Relaxed structures: CdAuSn

In CdAuSn, a fraction x of the Sn atoms was replaced by In. Every composition used one cell of 12 atoms with 4 of these sites, and the atoms and the lattice relaxed.

CdAuSn (F-43m), relaxed in MS-PBEl (VASP):
{"group": "F-43m", "cell": {"a": 6.533}, "sites": [["Au", "4c", 0.25, 0.25, 0.25], ["Cd", "4a", 0, 0, 0], ["Sn", "4b", 0, 0, 0.5]]}

Cd4Au4InSn3 (P-43m), relaxed in PBEsol (VASP):
{"group": "P-43m", "cell": {"a": 6.506}, "sites": [["Au", "4e", 0.2497, 0.2497, 0.2497], ["Cd", "1a", 0, 0, 0], ["Cd", "3c", 0, 0.5, 0.5], ["In", "1b", 0.5, 0.5, 0.5], ["Sn", "3d", 0, 0, 0.5]]}

Cd4Au4InSn3 (P-43m), relaxed in MS-PBEl (VASP):
{"group": "P-43m", "cell": {"a": 6.53}, "sites": [["Au", "4e", 0.2489, 0.2489, 0.2489], ["Cd", "1a", 0, 0, 0], ["Cd", "3c", 0, 0.5, 0.5], ["In", "1b", 0.5, 0.5, 0.5], ["Sn", "3d", 0, 0, 0.5]]}

Cd2Au2InSn (P-4m2), relaxed in r2SCAN (VASP):
{"group": "P-4m2", "cell": {"a": 4.65, "c": 6.471}, "sites": [["Au", "2g", 0, 0.5, 0.7509], ["Cd", "1a", 0, 0, 0], ["Cd", "1c", 0.5, 0.5, 0.5], ["In", "1d", 0, 0, 0.5], ["Sn", "1b", 0.5, 0.5, 0]]}

Cd2Au2InSn (P-4m2), relaxed in PBEsol (VASP):
{"group": "P-4m2", "cell": {"a": 4.62, "c": 6.41}, "sites": [["Au", "2g", 0, 0.5, 0.7507], ["Cd", "1a", 0, 0, 0], ["Cd", "1c", 0.5, 0.5, 0.5], ["In", "1d", 0, 0, 0.5], ["Sn", "1b", 0.5, 0.5, 0]]}

Cd2Au2InSn (P-4m2), relaxed in MS-PBEl (VASP):
{"group": "P-4m2", "cell": {"a": 4.63, "c": 6.458}, "sites": [["Au", "2g", 0, 0.5, 0.7518], ["Cd", "1a", 0, 0, 0], ["Cd", "1c", 0.5, 0.5, 0.5], ["In", "1d", 0, 0, 0.5], ["Sn", "1b", 0.5, 0.5, 0]]}

Cd4Au4In3Sn (P-43m), relaxed in PBEsol (VASP):
{"group": "P-43m", "cell": {"a": 6.483}, "sites": [["Au", "4e", 0.2495, 0.2495, 0.7505], ["Cd", "1b", 0.5, 0.5, 0.5], ["Cd", "3d", 0, 0, 0.5], ["In", "3c", 0, 0.5, 0.5], ["Sn", "1a", 0, 0, 0]]}

Cd4Au4In3Sn (P-43m), relaxed in MS-PBEl (VASP):
{"group": "P-43m", "cell": {"a": 6.514}, "sites": [["Au", "4e", 0.249, 0.249, 0.751], ["Cd", "1b", 0.5, 0.5, 0.5], ["Cd", "3d", 0, 0, 0.5], ["In", "3c", 0, 0.5, 0.5], ["Sn", "1a", 0, 0, 0]]}

CdAuIn (F-43m), relaxed in r2SCAN (VASP):
{"group": "F-43m", "cell": {"a": 6.529}, "sites": [["Au", "4c", 0.25, 0.25, 0.25], ["Cd", "4a", 0, 0, 0], ["In", "4b", 0, 0, 0.5]]}

CdAuIn (F-43m), relaxed in PBEsol (VASP):
{"group": "F-43m", "cell": {"a": 6.475}, "sites": [["Au", "4c", 0.25, 0.25, 0.25], ["Cd", "4a", 0, 0, 0], ["In", "4b", 0, 0, 0.5]]}

CdAuIn (F-43m), relaxed in MS-PBEl (VASP):
{"group": "F-43m", "cell": {"a": 6.507}, "sites": [["Au", "4c", 0.25, 0.25, 0.25], ["Cd", "4a", 0, 0, 0], ["In", "4b", 0, 0, 0.5]]}
